Relaxed structures: Sn3SiO8

In Sn3SiO8, every Sn atom was replaced by Ge or Pb. Each began in the structure of Sn3SiO8, and the atoms and the lattice relaxed within its symmetry.

Sn3SiO8 (R-3), relaxed in r2SCAN:
{"group": "R-3", "cell": {"a": 6.885, "c": 8.792}, "sites": [["O", "6c", 0, 0, 0.1425], ["O", "18f", 0.0522, 0.2486, 0.608], ["Si", "3b", 0, 0, 0.5], ["Sn", "9d", 0, 0.5, 0.5]]}

Ge3SiO8 (R-3), relaxed in r2SCAN:
{"group": "R-3", "cell": {"a": 6.501, "c": 8.137}, "sites": [["Ge", "9d", 0, 0.5, 0.5], ["O", "6c", 0, 0, 0.15], ["O", "18f", 0.0433, 0.2599, 0.6123], ["Si", "3b", 0, 0, 0.5]]}

Pb3SiO8 (R-3), unstable to distortion according to a learned potential, relaxed in r2SCAN:
{"group": "R-3", "cell": {"a": 7.155, "c": 9.152}, "sites": [["O", "6c", 0, 0, 0.1361], ["O", "18f", 0.0578, 0.2408, 0.6052], ["Pb", "9d", 0, 0.5, 0.5], ["Si", "3b", 0, 0, 0.5]]}

Pb3SiO8 (R-3), unstable to distortion according to a learned potential, relaxed in PBEsol:
{"group": "R-3", "cell": {"a": 7.169, "c": 9.173}, "sites": [["O", "6c", 0, 0, 0.1351], ["O", "18f", 0.0584, 0.2412, 0.6048], ["Pb", "9d", 0, 0.5, 0.5], ["Si", "3b", 0, 0, 0.5]]}

Ge3SiO8 (R-3), held on the lattice of Sn3SiO8, relaxed in r2SCAN:
{"group": "R-3", "cell": {"a": 6.885, "c": 8.792}, "sites": [["Ge", "9d", 0, 0.5, 0.5], ["O", "6c", 0, 0, 0.1528], ["O", "18f", 0.0472, 0.2604, 0.6095], ["Si", "3b", 0, 0, 0.5]]}
